Relaxed structures: Al2O3

Hydrostatic pressure was applied to Al2O3. The atoms and the lattice relaxed at each pressure.

Al2O3 (R-3c), at 3 GPa, relaxed in PBEsol (VASP):
{"group": "R-3c", "cell": {"a": 4.756, "c": 12.958}, "sites": [["Al", "12c", 0, 0, 0.1479], ["O", "18e", 0, 0.3059, 0.75]]}

Al2O3 (R-3c), at 6 GPa, relaxed in PBEsol (VASP):
{"group": "R-3c", "cell": {"a": 4.739, "c": 12.906}, "sites": [["Al", "12c", 0, 0, 0.148], ["O", "18e", 0, 0.306, 0.25]]}

Al2O3 (R-3c), at 9 GPa, relaxed in PBEsol (VASP):
{"group": "R-3c", "cell": {"a": 4.722, "c": 12.855}, "sites": [["Al", "12c", 0, 0, 0.148], ["O", "18e", 0, 0.3062, 0.25]]}

Al2O3 (R-3c), at 12 GPa, relaxed in PBEsol (VASP):
{"group": "R-3c", "cell": {"a": 4.706, "c": 12.806}, "sites": [["Al", "12c", 0, 0, 0.148], ["O", "18e", 0, 0.3063, 0.75]]}
